Ag2Ni3SbO8 (R-3m)

This crystal was modelled from Li2Ni3SbO8 (R-3m) by replacing Li by Ag.

Method
The geometry is from PBEsol (VASP, 520 eV cutoff) under symmetry constraints. Single-point runs followed with r2SCAN (VASP). Values from the machine-learned potential CHGNet 0.3.0 follow a separate relaxation.

Computing times, on virtual CPUs of a shared server
Method | k-points | Work | Runs | Total CPU time
PBEsol (VASP) | 7×7×7 | 5 cells of 14 atoms, relaxed | 41 | 14 h
r2SCAN (VASP) | 7×7×7 | 2 cells of 14 atoms, fixed geometry | 9 | 4 h
CHGNet 0.3.0 | n/a | 5 cells of 14 atoms, relaxed, some with phonons and elastic constants | 110 | 1.5 min
This crystal was computed as one of a series. A total includes any relaxation, mostly from another method's geometry, and further runs for band edges, spin states, other properties or references, whose cells and meshes can differ.

PBEsol often misses the gap of magnetic compounds like this one. The density of states is a broadened average over interpolated bands, and can be 20% or more from the value at the Fermi level itself. Bulk Ag2Ni3SbO8 was computed with parallel spins. At its relaxed geometry under PBEsol, one antiparallel start ends within 15 meV per magnetic atom, so the true order is left open.

Structure
data_Ag2Ni3SbO8
_symmetry_space_group_name_H-M 'R-3m'
_symmetry_Int_Tables_number 166
_cell_length_a 5.976
_cell_length_b 5.976
_cell_length_c 15.351
_cell_angle_alpha 90
_cell_angle_beta 90
_cell_angle_gamma 120
loop_
_atom_site_label
_atom_site_fract_x
_atom_site_fract_y
_atom_site_fract_z
Ag1 0 0 0.1438
O1 0 0 0.2805
O2 0.1872 0.3744 0.0776
Ni1 0 0.5 0
Sb1 0 0 0.5

Stability
At 0 K, CHGNet 0.3.0 finds it unstable, with imaginary vibration at the zone centre (down to 334i cm⁻¹).

Properties
Formation energy (eV/atom): PBEsol gives −0.802
Spin moment per atom (μB): PBEsol gives 0.21, r2SCAN gives 0.21
Volume per atom (Å³): PBEsol gives 11.30, CHGNet 0.3.0 gives 12.15
Density of states within 0.4 eV of E_F (states/eV per atom): PBEsol gives 0.45, r2SCAN gives 0.38

It has no band gap in PBEsol, and the states at the Fermi level are mainly Ni d and O p.